Crystal record: SrHfAg10 (P6/mmm)

This crystal was modelled from SrHfCu10 (P6/mmm; itself made from SmCu5 by substitution) by replacing Cu by Ag.

Method
PBEsol: plane-wave DFT (VASP), gave the structure
MACE-MPA-0: machine-learned potential, relaxed for itself

Computing times, on virtual CPUs of a shared Intel Xeon server
Method | k-points | One run
PBEsol (VASP) | 8×8×4 | 2.7 min on 2 CPUs
HSEsol (VASP) | 4×4×2 | 10 min on 16 CPUs
MACE-MPA-0 | n/a | under 1 s on 1 CPU
One run is the wall time to compute the 12-atom cell from scratch, at fixed geometry with those k-points, plus any analysis of its bands, orbitals and charges, which differs between methods.

A machine-learned potential finds that this structure, once disturbed, distorts and gains at least 66 meV per atom. The density of states is a broadened average over interpolated bands, and can be 20% or more from the value at the Fermi level itself.

Structure
data_SrHfAg10
_symmetry_space_group_name_H-M 'P6/mmm'
_symmetry_Int_Tables_number 191
_cell_length_a 5.42
_cell_length_b 5.42
_cell_length_c 9.236
_cell_angle_alpha 90
_cell_angle_beta 90
_cell_angle_gamma 120
loop_
_atom_site_label
_atom_site_fract_x
_atom_site_fract_y
_atom_site_fract_z
Ag1 0.3333 0.6667 0
Ag2 0 0.5 0.2468
Ag3 0.3333 0.6667 0.5
Sr1 0 0 0.5
Hf1 0 0 0

Properties
Formation energy (eV/atom): PBEsol gives 0.062, MACE-MPA-0 gives 0.051
Volume per atom (Å³): PBEsol gives 19.58, MACE-MPA-0 gives 21.06
Bulk modulus (GPa): MACE-MPA-0 gives 68
Density of states within 0.4 eV of E_F (states/eV per atom): PBEsol gives 0.54

It has no band gap in PBEsol, and the states at the Fermi level are mainly Hf d, Ag d and Ag p.

Stability
At 0 K, MACE-MPA-0 finds it unstable, with imaginary vibration at the zone centre (down to 43i cm⁻¹). In PBEsol it is unstable against its elements.